Relaxed structures: AlSbSe4

One point defect at a time was put into AlSbSe4: Al vacancy; Sb vacancy; Al interstitial. The perfect cell has 36 atoms. Its lattice was held, and the atoms relaxed.

AlSbSe4 (C2/m), relaxed in r2SCAN+D3(BJ):
{"group": "C2/m", "cell": {"a": 12.545, "b": 3.708, "c": 6.378, "beta": 98.72}, "sites": [["Al", "2a", 0, 0, 0], ["Sb", "2d", 0, 0.5, 0.5], ["Se", "4i", 0.1192, 0.5, 0.8782], ["Se", "4i", 0.1265, 0, 0.3567]]}

A neutral Al vacancy in AlSbSe4 (C2/m), 36-atom cell, relaxed in r2SCAN+D3(BJ):
{"group": "C2/m", "cell": {"a": 16.479, "b": 11.124, "c": 12.545, "beta": 130.08}, "sites": [["Al", "2d", 0, 0.5, 0.5], ["Al", "4g", 0, 0.3542, 0], ["Al", "4h", 0, 0.1687, 0.5], ["Sb", "4i", 0.2422, 0, 0.7486], ["Sb", "8j", 0.2465, 0.3369, 0.7691], ["Se", "4i", 0.051, 0, 0.6737], ["Se", "4i", 0.0674, 0.5, 0.188], ["Se", "4i", 0.1875, 0.5, 0.5711], ["Se", "4i", 0.2007, 0, 0.0445], ["Se", "8j", 0.0358, 0.1554, 0.1178], ["Se", "8j", 0.0515, 0.3319, 0.6757], ["Se", "8j", 0.1788, 0.3398, 0.0454], ["Se", "8j", 0.1837, 0.172, 0.564]]}

A neutral Al vacancy in AlSbSe4 (C2/m), 36-atom cell, relaxed in rVV10 (doubtful: it relaxed to a cell whose proportions differ from the given one's by over 8%):
{"group": "C2/m", "cell": {"a": 16.684, "b": 11.462, "c": 11.937, "beta": 128.04}, "sites": [["Al", "2d", 0, 0.5, 0.5], ["Al", "4g", 0, 0.3535, 0], ["Al", "4h", 0, 0.1706, 0.5], ["Sb", "4i", 0.2417, 0, 0.7363], ["Sb", "8j", 0.2483, 0.3369, 0.7611], ["Se", "4i", 0.0555, 0, 0.6816], ["Se", "4i", 0.0651, 0.5, 0.1958], ["Se", "4i", 0.175, 0.5, 0.5443], ["Se", "4i", 0.1914, 0, 0.0296], ["Se", "8j", 0.0296, 0.1555, 0.1218], ["Se", "8j", 0.0593, 0.3326, 0.6868], ["Se", "8j", 0.1705, 0.1718, 0.5351], ["Se", "8j", 0.1759, 0.342, 0.042]]}

A neutral Sb vacancy in AlSbSe4 (C2/m), 36-atom cell, relaxed in r2SCAN+D3(BJ):
35
Lattice="5.4688 5.562 6.1627 -5.4688 5.562 -6.1627 -7.072 -5.562 6.4919" pbc="T T T"
Se -4.506 5.876 -4.215
Sb -6.031 3.695 -3.086
Se -4.775 3.883 -0.695
Al -0.025 7.32 -0.017
Al -6.316 2.009 0.093
Se -1.62 9.24 0.621
Se -1.603 5.371 0.723
Se -7.923 0.122 0.815
Se -8.09 3.623 1.001
Se -0.558 2.174 1.853
Se 1.306 3.632 2.132
Se 1.18 7.277 2.197
Se -5.02 1.957 2.263
Se -5.05 5.555 2.275
Se -4.822 -1.948 2.367
Sb -0.507 5.517 3.184
Sb -6.732 3.665 3.315
Sb -6.738 0.036 3.374
Se -2.133 0.123 4.08
Se -2.19 7.491 4.123
Se -8.414 -1.921 4.35
Se -8.445 1.833 4.342
Se -0.163 1.291 4.836
Se -1.712 3.124 5.277
Se 1.064 5.992 5.537
Se -5.495 -3.763 5.612
Se -5.377 0.047 5.641
Se -5.38 3.559 5.642
Al -6.913 5.29 6.214
Al -6.867 -1.745 6.336
Al -1.1 -0.223 6.511
Al -0.368 4.577 6.659
Se -2.693 1.771 7.084
Sb -1.214 1.886 9.458
Se -2.964 0.024 10.447

A neutral Sb vacancy in AlSbSe4 (C2/m), 36-atom cell, relaxed in rVV10:
35
Lattice="5.2634 5.7312 6.4722 -5.2634 5.7312 -6.4722 -6.6711 -5.7312 6.6979" pbc="T T T"
Se -4.317 6.055 -4.511
Sb -5.772 3.808 -3.237
Se -7.41 1.973 -2.12
Se -4.446 3.952 -0.761
Al -6.058 2.069 0.061
Al -6.19 5.509 0.349
Se -1.607 5.606 0.731
Se -1.626 9.472 0.656
Se -7.606 0.113 0.826
Se -7.754 3.771 1.018
Se -0.709 2.141 2.018
Se 1.221 3.66 2.077
Se -4.64 2.008 2.232
Se 1.281 7.487 2.209
Se -4.665 5.748 2.318
Se -4.501 -1.923 2.439
Sb -0.437 5.722 3.248
Sb -6.427 0.056 3.425
Sb -6.34 3.788 3.396
Se -8.124 -1.917 4.446
Se -2.007 0.112 4.405
Se -8.114 1.921 4.513
Se 0.171 1.219 5.093
Se -1.413 3.136 5.457
Se -5.238 -3.851 5.802
Se -5.007 0.053 5.753
Se -4.977 3.705 5.786
Se 1.122 6.23 5.776
Al -6.583 5.43 6.407
Al -6.543 -1.75 6.49
Al -6.685 1.847 6.661
Al -0.23 4.694 6.934
Se -2.524 1.865 7.323
Sb -1.112 1.95 9.848
Se -2.833 -0.036 10.876

A neutral Al interstitial in AlSbSe4 (C2/m), 36-atom cell, relaxed in r2SCAN+D3(BJ):
37
Lattice="5.4688 5.562 6.1627 -5.4688 5.562 -6.1627 -7.072 -5.562 6.4919" pbc="T T T"
Se -4.192 5.563 -3.997
Sb -5.854 3.708 -2.908
Se -4.697 3.708 -0.574
Al -0.027 0.008 -0.007
Al -0.027 7.408 -0.007
Al -6.388 1.987 0.24
Al -6.388 5.429 0.24
Se -1.651 9.27 0.706
Se -1.616 1.877 0.774
Se -1.616 5.539 0.774
Se -7.785 -0.001 0.891
Se -7.977 3.708 1.03
Se 1.277 7.415 2.165
Se -4.958 1.879 2.336
Se 1.369 3.708 2.309
Se -4.958 5.537 2.336
Se -4.886 -1.854 2.351
Sb -0.437 1.842 3.13
Sb -0.437 5.574 3.13
Sb -6.589 -0.051 3.272
Sb -6.633 3.708 3.369
Se -2.088 3.708 4.141
Se -8.411 -1.854 4.183
Se -2.111 0.032 4.185
Se -2.111 7.384 4.185
Se -8.407 1.865 4.287
Al 2.461 3.708 4.704
Se 0.894 1.921 5.497
Se 0.894 5.495 5.497
Se -5.53 -3.698 5.715
Se -5.53 -0.01 5.715
Se -5.495 3.708 5.741
Al -7.187 -1.854 6.338
Al -0.754 3.708 6.3
Se -2.316 1.855 7.053
Sb -1.121 1.905 9.435
Se -2.938 -0.011 10.45

A neutral Al interstitial in AlSbSe4 (C2/m), 36-atom cell, relaxed in rVV10 (doubtful: it relaxed to a cell whose proportions differ from the given one's by over 8%):
37
Lattice="5.2634 5.7312 6.4722 -5.2634 5.7312 -6.4722 -6.6711 -5.7312 6.6979" pbc="T T T"
Se -3.928 5.756 -4.215
Sb -5.606 3.821 -3.085
Se -4.432 3.821 -0.68
Al -11.867 0.018 0.24
Al -6.122 2.042 0.182
Se -1.545 9.552 0.702
Se -1.586 1.923 0.764
Se -1.586 5.718 0.764
Se -7.533 0.021 0.914
Se -7.644 3.821 1.071
Se -4.548 1.903 2.264
Se -4.548 5.738 2.264
Se 1.336 7.617 2.257
Se 1.389 3.821 2.459
Sb -6.196 -0.061 3.323
Sb -0.457 1.898 3.262
Sb -0.457 5.743 3.262
Sb -6.15 3.821 3.448
Se -8.061 -1.91 4.309
Se -2.159 3.821 4.328
Se -2.121 -0.001 4.4
Se -2.121 7.643 4.4
Se -7.935 1.924 4.479
Al 2.386 3.821 4.889
Se 0.849 1.997 5.734
Se 0.849 5.645 5.734
Se -5.112 -3.768 5.915
Se -5.112 -0.053 5.915
Se -5.005 3.821 5.949
Al -6.828 -1.91 6.477
Al -0.8 3.821 6.54
Al -0.858 -0.132 6.654
Al -6.603 1.892 6.712
Se -2.27 1.889 7.386
Se 0.738 3.821 8.746
Sb -0.932 1.972 9.795
Se -2.672 -0.013 10.951
